Relaxed structures: CeNi2P2

Biaxial strain was applied to CeNi2P2 in the (100) plane. Positive strain is tensile. The atoms and the rest of the lattice relaxed, so that the only stress is the imposed one.

CeNi2P2 (I4/mmm), -1.6% biaxial strain in the (100) plane, relaxed in r2SCAN (VASP):
{"group": "Immm", "cell": {"a": 3.87, "b": 3.979, "c": 9.177}, "sites": [["Ce", "2a", 0, 0, 0], ["Ni", "4j", 0, 0.5, 0.2507], ["P", "4i", 0, 0, 0.3742]]}

CeNi2P2 (I4/mmm), -1.6% biaxial strain in the (100) plane, relaxed in PBEsol (VASP):
{"group": "Immm", "cell": {"a": 3.825, "b": 3.933, "c": 9.194}, "sites": [["Ce", "2a", 0, 0, 0], ["Ni", "4j", 0, 0.5, 0.251], ["P", "4i", 0, 0, 0.3756]]}

CeNi2P2 (I4/mmm), -0.8% biaxial strain in the (100) plane, relaxed in r2SCAN (VASP):
{"group": "Immm", "cell": {"a": 3.902, "b": 3.956, "c": 9.252}, "sites": [["Ce", "2a", 0, 0, 0], ["Ni", "4j", 0, 0.5, 0.2503], ["P", "4i", 0, 0, 0.374]]}

CeNi2P2 (I4/mmm), -0.8% biaxial strain in the (100) plane, relaxed in PBEsol (VASP):
{"group": "Immm", "cell": {"a": 3.856, "b": 3.91, "c": 9.269}, "sites": [["Ce", "2a", 0, 0, 0], ["Ni", "4j", 0, 0.5, 0.2504], ["P", "4i", 0, 0, 0.3754]]}

CeNi2P2 (I4/mmm), +0.8% biaxial strain in the (100) plane, relaxed in r2SCAN (VASP):
{"group": "Immm", "cell": {"a": 3.912, "b": 3.965, "c": 9.401}, "sites": [["Ce", "2a", 0, 0, 0], ["Ni", "4j", 0, 0.5, 0.2503], ["P", "4i", 0, 0, 0.3732]]}

CeNi2P2 (I4/mmm), +0.8% biaxial strain in the (100) plane, relaxed in PBEsol (VASP):
{"group": "Immm", "cell": {"a": 3.865, "b": 3.918, "c": 9.418}, "sites": [["Ce", "2a", 0, 0, 0], ["Ni", "4j", 0, 0.5, 0.2504], ["P", "4i", 0, 0, 0.3747]]}

CeNi2P2 (I4/mmm), +1.6% biaxial strain in the (100) plane, relaxed in r2SCAN (VASP) (doubtful):
{"group": "Immm", "cell": {"a": 3.891, "b": 3.996, "c": 9.476}, "sites": [["Ce", "2a", 0, 0, 0], ["Ni", "4j", 0, 0.5, 0.2505], ["P", "4i", 0, 0, 0.3725]]}

CeNi2P2 (I4/mmm), +1.6% biaxial strain in the (100) plane, relaxed in PBEsol (VASP):
{"group": "Immm", "cell": {"a": 3.843, "b": 3.949, "c": 9.493}, "sites": [["Ce", "2a", 0, 0, 0], ["Ni", "4j", 0, 0.5, 0.2508], ["P", "4i", 0, 0, 0.3743]]}

CeNi2P2 (I4/mmm), +1.6% biaxial strain in the (100) plane, other dimensions held, relaxed in r2SCAN (VASP):
{"group": "Immm", "cell": {"a": 3.933, "b": 3.996, "c": 9.476}, "sites": [["Ce", "2a", 0, 0, 0], ["Ni", "4j", 0, 0.5, 0.2502], ["P", "4i", 0, 0, 0.3719]]}

CeNi2P2 (I4/mmm), +1.6% biaxial strain in the (100) plane, other dimensions held, relaxed in PBEsol (VASP):
{"group": "Immm", "cell": {"a": 3.887, "b": 3.949, "c": 9.493}, "sites": [["Ce", "2a", 0, 0, 0], ["Ni", "4j", 0, 0.5, 0.2504], ["P", "4i", 0, 0, 0.3737]]}
